Relaxed structures: TaPd6Te

In TaPd6Te, one Pd atom in 24 (next to 8 Pd and 4 Ta) was replaced by Fe, Cu or Pt. All runs used one cell of 32 atoms, in which the atoms and the lattice relaxed.

Fe substituting for Pd (next to 8 Pd and 4 Ta) in TaPd6Te (P4/mmm), 1 in 24, spin-polarized, relaxed in r2SCAN:
{"group": "I4/mmm", "cell": {"a": 7.926, "c": 16.447}, "sites": [["Fe", "2b", 0, 0, 0.5], ["Pd", "2a", 0, 0, 0], ["Pd", "4c", 0, 0.5, 0], ["Pd", "4d", 0, 0.5, 0.25], ["Pd", "4e", 0, 0, 0.2505], ["Pd", "16n", 0, 0.2463, 0.3884], ["Pd", "16n", 0, 0.2514, 0.1147], ["Ta", "8h", 0.2482, 0.2482, 0], ["Te", "8f", 0.25, 0.25, 0.25]]}

Fe substituting for Pd (next to 8 Pd and 4 Ta) in TaPd6Te (P4/mmm), 1 in 24, spin-polarized, relaxed in PBEsol:
{"group": "I4/mmm", "cell": {"a": 7.866, "c": 16.202}, "sites": [["Fe", "2b", 0, 0, 0.5], ["Pd", "2a", 0, 0, 0], ["Pd", "4c", 0, 0.5, 0], ["Pd", "4d", 0, 0.5, 0.25], ["Pd", "4e", 0, 0, 0.2503], ["Pd", "16n", 0, 0.2464, 0.3865], ["Pd", "16n", 0, 0.2511, 0.1158], ["Ta", "8h", 0.2487, 0.2487, 0.5], ["Te", "8f", 0.25, 0.25, 0.25]]}

Cu substituting for Pd (next to 8 Pd and 4 Ta) in TaPd6Te (P4/mmm), 1 in 24, relaxed in r2SCAN:
{"group": "I4/mmm", "cell": {"a": 7.94, "c": 16.358}, "sites": [["Cu", "2b", 0, 0, 0.5], ["Pd", "2a", 0, 0, 0], ["Pd", "4c", 0, 0.5, 0], ["Pd", "4d", 0, 0.5, 0.25], ["Pd", "4e", 0, 0, 0.2509], ["Pd", "16n", 0, 0.2454, 0.3896], ["Pd", "16n", 0, 0.2515, 0.1147], ["Ta", "8h", 0.2477, 0.2477, 0], ["Te", "8f", 0.25, 0.25, 0.25]]}

Cu substituting for Pd (next to 8 Pd and 4 Ta) in TaPd6Te (P4/mmm), 1 in 24, relaxed in PBEsol:
{"group": "I4/mmm", "cell": {"a": 7.896, "c": 16.108}, "sites": [["Cu", "2b", 0, 0, 0.5], ["Pd", "2a", 0, 0, 0], ["Pd", "4c", 0, 0.5, 0], ["Pd", "4d", 0, 0.5, 0.25], ["Pd", "4e", 0, 0, 0.2509], ["Pd", "16n", 0, 0.2456, 0.3881], ["Pd", "16n", 0, 0.2514, 0.1159], ["Ta", "8h", 0.248, 0.248, 0], ["Te", "8f", 0.25, 0.25, 0.25]]}

Pt substituting for Pd (next to 8 Pd and 4 Ta) in TaPd6Te (P4/mmm), 1 in 24, relaxed in r2SCAN:
{"group": "I4/mmm", "cell": {"a": 7.934, "c": 16.443}, "sites": [["Pd", "2a", 0, 0, 0], ["Pd", "4c", 0, 0.5, 0], ["Pd", "4d", 0, 0.5, 0.25], ["Pd", "4e", 0, 0, 0.2488], ["Pd", "16n", 0, 0.2498, 0.1137], ["Pd", "16n", 0, 0.2504, 0.3853], ["Pt", "2b", 0, 0, 0.5], ["Ta", "8h", 0.2493, 0.2493, 0.5], ["Te", "8f", 0.25, 0.25, 0.25]]}

Pt substituting for Pd (next to 8 Pd and 4 Ta) in TaPd6Te (P4/mmm), 1 in 24, relaxed in PBEsol:
{"group": "I4/mmm", "cell": {"a": 7.888, "c": 16.206}, "sites": [["Pd", "2b", 0, 0, 0.5], ["Pd", "4c", 0, 0.5, 0], ["Pd", "4d", 0, 0.5, 0.25], ["Pd", "4e", 0, 0, 0.251], ["Pd", "16n", 0, 0.2498, 0.385], ["Pd", "16n", 0, 0.2504, 0.1158], ["Pt", "2a", 0, 0, 0], ["Ta", "8h", 0.2497, 0.2497, 0], ["Te", "8f", 0.25, 0.25, 0.25]]}
